Relaxed structures: Cd3ZnS4

Films of Cd3ZnS4 with (11-20) faces were cut to different thicknesses. Each has the bulk's composition, and bare surfaces. Indices refer to the conventional cell of the ordered crystal (R3m). The in-plane lattice was held at the bulk's, and all atoms relaxed.

Cd3ZnS4 (R3m), relaxed in HSE06:
{"group": "R3m", "cell": {"a": 4.074, "c": 40.194}, "sites": [["Cd", "3a", 0, 0, 0.0032], ["Cd", "3a", 0, 0, 0.2503], ["Cd", "3a", 0, 0, 0.4976], ["S", "3a", 0, 0, 0.0665], ["S", "3a", 0, 0, 0.3134], ["S", "3a", 0, 0, 0.5607], ["S", "3a", 0, 0, 0.8083], ["Zn", "3a", 0, 0, 0.75]]}

The (11-20) surface of Cd3ZnS4 (R3m), 4.0 Å film, relaxed in HSE06:
16
Lattice="13.6026 -0.0048 0 -1.2177 6.9505 0 0 0 15.0131" pbc="T T F"
S 0.702 1.585 6.27
S 7.038 4.87 6.303
S 3.248 6.699 6.271
S 10.46 3.244 6.567
Cd 3.026 1.572 7.117
Cd 5.58 6.696 7.092
Cd 12.839 3.32 7.23
Zn 9.135 5.007 7.163
Cd 12.23 6.795 7.784
Zn 9.743 1.532 7.85
Cd 6.189 3.221 7.921
Cd 2.417 5.048 7.896
S 9.851 6.719 8.446
S 7.647 1.395 8.71
S 3.857 3.223 8.742
S 0.093 5.061 8.743

The (11-20) surface of Cd3ZnS4 (R3m), 4.0 Å film, relaxed in PBEsol:
16
Lattice="13.4691 0 0 -1.2033 6.8684 0 0 0 15.0131" pbc="T T F"
S 0.699 1.568 6.256
S 6.977 4.822 6.285
S 3.224 6.628 6.255
S 10.352 3.204 6.557
Cd 2.995 1.555 7.144
Cd 5.527 6.62 7.12
Cd 12.711 3.281 7.249
Zn 9.043 4.948 7.174
Zn 9.645 1.514 7.839
Cd 12.109 6.715 7.764
Cd 6.129 3.185 7.893
Cd 2.393 4.989 7.869
S 9.751 6.638 8.456
S 7.579 1.387 8.728
S 3.825 3.194 8.758
S 0.097 5.002 8.757

The (11-20) surface of Cd3ZnS4 (R3m), 4.0 Å film, relaxed in r2SCAN:
16
Lattice="13.5944 0.0026 0 -1.2132 6.9248 0 0 0 15.0131" pbc="T T F"
S 0.708 1.595 6.259
S 7.047 4.852 6.288
S 3.258 6.684 6.256
S 10.446 3.237 6.584
Cd 3.024 1.567 7.137
Cd 5.583 6.665 7.108
Zn 9.122 4.989 7.167
Cd 12.826 3.314 7.254
Zn 9.728 1.526 7.846
Cd 12.22 6.776 7.759
Cd 6.189 3.203 7.905
Cd 2.417 5.03 7.876
S 9.839 6.699 8.429
S 7.654 1.39 8.725
S 3.865 3.222 8.757
S 0.101 5.057 8.754

The (11-20) surface of Cd3ZnS4 (R3m), 6.0 Å film, relaxed in HSE06:
24
Lattice="13.6026 -0.0048 0 -1.2177 6.9505 0 0 0 17.0261" pbc="T T F"
S 0.584 1.331 6.31
S 7.017 4.799 6.333
S 3.182 6.534 6.296
S 10.38 3.121 6.543
Cd 2.992 1.548 6.762
Cd 12.818 3.3 6.807
Cd 5.588 6.753 6.752
Zn 9.177 5.011 6.973
Cd -0.016 0.169 8.513
S 7.604 1.407 8.513
Zn 9.915 1.893 8.513
S 3.837 3.155 8.513
Cd 6.36 3.628 8.513
S 0.085 4.939 8.513
Cd 2.614 5.399 8.513
S 9.823 6.651 8.513
Zn 9.177 5.011 10.053
Cd 12.818 3.3 10.219
Cd 2.992 1.548 10.264
Cd 5.588 6.753 10.274
S 10.38 3.121 10.483
S 0.584 1.331 10.716
S 7.017 4.799 10.693
S 3.182 6.534 10.73

The (11-20) surface of Cd3ZnS4 (R3m), 6.0 Å film, relaxed in PBEsol:
24
Lattice="13.4691 0 0 -1.2033 6.8684 0 0 0 17.0261" pbc="T T F"
S 0.575 1.304 6.306
S 6.959 4.738 6.33
S 3.146 6.446 6.29
S 10.265 3.081 6.551
Cd 2.957 1.521 6.817
Cd 5.524 6.659 6.803
Cd 12.684 3.251 6.863
Zn 9.084 4.952 7.025
Cd -0.01 0.192 8.513
S 7.542 1.407 8.513
Zn 9.827 1.885 8.513
S 3.819 3.141 8.513
Cd 6.32 3.615 8.513
S 0.098 4.9 8.513
Cd 2.602 5.365 8.513
S 9.732 6.598 8.513
Zn 9.084 4.952 10.001
Cd 2.957 1.521 10.209
Cd 12.684 3.251 10.163
Cd 5.524 6.659 10.223
S 10.265 3.081 10.475
S 0.575 1.304 10.72
S 6.959 4.738 10.697
S 3.146 6.446 10.737

The (11-20) surface of Cd3ZnS4 (R3m), 6.0 Å film, relaxed in r2SCAN:
24
Lattice="13.5944 0.0026 0 -1.2132 6.9248 0 0 0 17.0261" pbc="T T F"
S 0.579 1.321 6.3
S 7.031 4.785 6.325
S 3.185 6.507 6.283
S 10.365 3.115 6.553
Cd 2.982 1.536 6.782
Cd 12.803 3.291 6.831
Cd 5.586 6.726 6.769
Zn 9.168 4.99 7.002
Cd -0.022 0.181 8.513
S 7.614 1.413 8.513
Zn 9.91 1.893 8.513
S 3.85 3.153 8.513
Cd 6.371 3.633 8.513
S 0.099 4.934 8.513
Cd 2.628 5.398 8.513
S 9.813 6.638 8.513
Zn 9.168 4.99 10.024
Cd 2.982 1.536 10.244
Cd 12.803 3.291 10.195
Cd 5.586 6.726 10.257
S 10.365 3.115 10.473
S 0.579 1.321 10.726
S 7.031 4.785 10.701
S 3.185 6.507 10.743

The (11-20) surface of Cd3ZnS4 (R3m), 8.1 Å film, relaxed in HSE06:
32
Lattice="13.6026 -0.0048 0 -1.2177 6.9505 0 0 0 19.0392" pbc="T T F"
S 0.579 1.344 6.218
S 3.196 6.548 6.231
S 7.043 4.824 6.262
S 10.371 3.115 6.596
Cd 2.962 1.502 6.825
Cd 5.58 6.715 6.847
Cd 12.805 3.243 6.941
Zn 9.15 4.987 7.087
Cd 13.548 0.088 8.306
Cd 6.316 3.536 8.292
Cd 2.562 5.321 8.328
Zn 9.893 1.818 8.46
S 3.814 3.116 8.527
S 7.587 1.363 8.589
S 0.054 4.899 8.596
S 9.812 6.618 8.578
S 0.663 1.424 10.444
S 10.421 3.143 10.461
S 6.978 4.838 10.45
S 3.205 6.591 10.512
Zn 9.284 5.294 10.579
Cd 6.925 0.061 10.747
Cd 3.171 1.846 10.711
Cd 12.939 3.563 10.733
Zn 9.759 1.512 11.952
Cd 12.197 6.718 12.098
Cd 6.189 3.24 12.193
Cd 2.353 4.977 12.214
S 9.762 6.591 12.443
S 7.652 1.348 12.777
S 3.805 3.073 12.808
S -0.03 4.819 12.821

The (11-20) surface of Cd3ZnS4 (R3m), 8.1 Å film, relaxed in PBEsol:
32
Lattice="13.4691 0 0 -1.2033 6.8684 0 0 0 19.0392" pbc="T T F"
S 0.569 1.324 6.222
S 3.166 6.466 6.235
S 6.986 4.769 6.266
S 10.26 3.075 6.622
Cd 2.921 1.466 6.895
Cd 5.518 6.62 6.916
Cd 12.674 3.189 7.021
Zn 9.053 4.923 7.143
Cd 13.411 0.102 8.306
Cd 6.264 3.51 8.29
Cd 2.546 5.274 8.332
Zn 9.803 1.807 8.483
S 3.788 3.09 8.547
S 7.522 1.358 8.613
S 0.063 4.856 8.625
S 9.716 6.553 8.594
S 0.664 1.421 10.414
S 10.318 3.119 10.445
S 6.921 4.792 10.426
S 3.186 6.524 10.492
Zn 9.201 5.241 10.556
Cd 6.865 0.075 10.749
Cd 3.147 1.84 10.707
Cd 12.81 3.537 10.733
Zn 9.655 1.489 11.896
Cd 12.072 6.624 12.018
Cd 6.12 3.185 12.123
Cd 2.319 4.9 12.144
S 9.658 6.509 12.417
S 7.588 1.335 12.774
S 3.768 3.031 12.804
S -0.032 4.758 12.818

The (11-20) surface of Cd3ZnS4 (R3m), 8.1 Å film, relaxed in r2SCAN:
32
Lattice="13.5944 0.0026 0 -1.2132 6.9248 0 0 0 19.0392" pbc="T T F"
S 0.574 1.338 6.204
S 3.202 6.525 6.221
S 7.06 4.814 6.251
S 10.357 3.109 6.621
Cd 2.948 1.485 6.853
Cd 5.578 6.684 6.876
Cd 12.793 3.227 6.984
Zn 9.138 4.966 7.114
Cd 13.529 0.099 8.295
Cd 6.322 3.532 8.279
Cd 2.569 5.314 8.325
Zn 9.887 1.819 8.476
S 3.824 3.112 8.532
S 7.595 1.365 8.604
S 0.063 4.892 8.615
S 9.801 6.602 8.579
S 0.669 1.43 10.424
S 6.989 4.828 10.436
S 10.408 3.14 10.46
S 3.217 6.574 10.507
Zn 9.28 5.281 10.563
Cd 3.176 1.851 10.715
Cd 12.923 3.561 10.744
Cd 6.929 0.07 10.76
Zn 9.745 1.504 11.925
Cd 12.186 6.689 12.055
Cd 6.185 3.222 12.163
Cd 2.341 4.948 12.186
S 9.75 6.571 12.418
S 7.666 1.352 12.788
S 3.809 3.063 12.818
S -0.033 4.8 12.835

The (11-20) surface of Cd3ZnS4 (R3m), 10.1 Å film, relaxed in HSE06:
40
Lattice="13.6026 -0.0048 0 -1.2177 6.9505 0 0 0 21.0522" pbc="T T F"
S 0.551 1.277 6.232
S 3.181 6.506 6.205
S 7.047 4.795 6.282
S 10.349 3.092 6.631
Cd 2.949 1.468 6.749
Cd 5.571 6.699 6.758
Cd 12.789 3.208 6.853
Zn 9.15 4.98 7.102
Cd 2.567 5.32 8.35
Cd 13.544 0.095 8.391
S 3.814 3.106 8.431
Cd 6.325 3.552 8.359
S 7.589 1.362 8.483
Zn 9.895 1.826 8.539
S 0.054 4.892 8.471
S 9.804 6.609 8.607
Cd 6.902 0.04 10.526
S 0.616 1.381 10.526
Cd 3.136 1.825 10.526
S 10.404 3.105 10.526
Cd 12.931 3.576 10.526
S 6.976 4.799 10.526
Zn 9.291 5.268 10.526
S 3.176 6.556 10.526
S 9.804 6.609 12.445
Zn 9.895 1.826 12.513
S 7.589 1.362 12.57
S 3.814 3.106 12.621
S 0.054 4.892 12.581
Cd 13.544 0.095 12.661
Cd 6.325 3.552 12.693
Cd 2.567 5.32 12.702
Zn 9.15 4.98 13.95
Cd 12.789 3.208 14.199
Cd 2.949 1.468 14.303
Cd 5.571 6.699 14.294
S 10.349 3.092 14.421
S 0.551 1.277 14.82
S 7.047 4.795 14.77
S 3.181 6.506 14.847

The (11-20) surface of Cd3ZnS4 (R3m), 10.1 Å film, relaxed in PBEsol:
40
Lattice="13.4691 0 0 -1.2033 6.8684 0 0 0 21.0522" pbc="T T F"
S 3.148 6.418 6.219
S 0.54 1.248 6.251
S 6.992 4.736 6.301
S 10.234 3.052 6.667
Cd 2.909 1.432 6.83
Cd 5.506 6.599 6.835
Cd 12.655 3.15 6.939
Zn 9.054 4.918 7.176
Cd 13.407 0.111 8.41
Cd 6.277 3.527 8.376
Cd 2.55 5.273 8.366
S 7.526 1.356 8.508
S 3.79 3.082 8.455
S 0.063 4.848 8.498
Zn 9.805 1.812 8.569
S 9.708 6.547 8.639
Cd 6.832 0.046 10.526
S 0.614 1.371 10.526
Cd 3.108 1.817 10.526
S 10.299 3.076 10.526
Cd 12.8 3.547 10.526
S 6.919 4.748 10.526
Zn 9.208 5.212 10.526
S 3.147 6.484 10.526
S 9.708 6.547 12.414
S 7.526 1.356 12.544
Zn 9.805 1.812 12.484
Cd 13.407 0.111 12.642
S 3.79 3.082 12.597
S 0.063 4.848 12.555
Cd 6.277 3.527 12.676
Cd 2.55 5.273 12.686
Zn 9.054 4.918 13.876
Cd 12.655 3.15 14.114
Cd 2.909 1.432 14.222
Cd 5.506 6.599 14.217
S 10.234 3.052 14.385
S 0.54 1.248 14.801
S 6.992 4.736 14.751
S 3.148 6.418 14.833

The (11-20) surface of Cd3ZnS4 (R3m), 10.1 Å film, relaxed in r2SCAN:
40
Lattice="13.5944 0.0026 0 -1.2132 6.9248 0 0 0 21.0522" pbc="T T F"
S 0.542 1.262 6.226
S 3.185 6.478 6.194
S 7.065 4.783 6.28
S 10.336 3.088 6.658
Cd 2.934 1.448 6.777
Cd 5.568 6.666 6.783
Cd 12.777 3.192 6.888
Zn 9.14 4.96 7.14
Cd 2.576 5.311 8.349
Cd 13.524 0.108 8.395
S 3.823 3.099 8.432
Cd 6.333 3.55 8.358
S 7.599 1.364 8.49
S 0.065 4.885 8.479
Zn 9.89 1.826 8.554
S 9.791 6.594 8.621
Cd 6.9 0.045 10.526
S 0.616 1.383 10.526
Cd 3.133 1.83 10.526
S 10.39 3.101 10.526
Cd 12.914 3.58 10.526
S 6.986 4.785 10.526
Zn 9.286 5.254 10.526
S 3.182 6.538 10.526
S 9.791 6.594 12.431
Zn 9.89 1.826 12.498
S 7.599 1.364 12.563
S 3.823 3.099 12.62
S 0.065 4.885 12.574
Cd 13.524 0.108 12.657
Cd 6.333 3.55 12.694
Cd 2.576 5.311 12.703
Zn 9.14 4.96 13.912
Cd 12.777 3.192 14.164
Cd 2.934 1.448 14.275
Cd 5.568 6.666 14.269
S 10.336 3.088 14.395
S 0.542 1.262 14.827
S 7.065 4.783 14.772
S 3.185 6.478 14.858
